Crystal record: Ba2AlAsSe6 (P4/mmm)

Ba2AlAsSe6 was derived from Ba2AlVO6 (P4/mmm; itself made from BaSnO3 by substitution) by replacing O by Se, then replacing V by As.

PBE: plane-wave DFT (GPAW), gave the structure
PET-OMat-S: machine-learned potential, relaxed for itself

Computing times, on virtual CPUs of a shared server
Method | k-points | One run
PBE (GPAW) | 6×6×3 | 99 s on 2 CPUs
PET-OMat-S | n/a | under 1 s on 1 CPU
One run is the wall time to compute the 10-atom cell from scratch, at fixed geometry with those k-points, plus any analysis of its bands, orbitals and charges, which differs between methods.

A machine-learned potential finds that this structure, once disturbed, distorts and gains at least 172 meV per atom. The density of states is a broadened average over interpolated bands, and can be 20% or more from the value at the Fermi level itself.

Method | Formation energy (eV/atom) | Volume per atom (Å³) | Density of states at E_F (states/eV per atom)
PBE | −0.889 | 27.06 | 0.68
PET-OMat-S | −0.875 | 27.20 | n/a

It has no band gap in PBE, and the states at the Fermi level are mainly Se p.

At 0 K, PET-OMat-S finds it unstable, with imaginary vibration at the zone centre (down to 184i cm⁻¹).

data_Ba2AlAsSe6
_symmetry_space_group_name_H-M 'P4/mmm'
_symmetry_Int_Tables_number 123
_cell_length_a 5.122
_cell_length_b 5.122
_cell_length_c 10.315
_cell_angle_alpha 90
_cell_angle_beta 90
_cell_angle_gamma 90
loop_
_atom_site_label
_atom_site_fract_x
_atom_site_fract_y
_atom_site_fract_z
Se1 0 0.5 0
Se2 0 0 0.2455
Se3 0 0.5 0.5
Al1 0 0 0
As1 0 0 0.5
Ba1 0.5 0.5 0.2507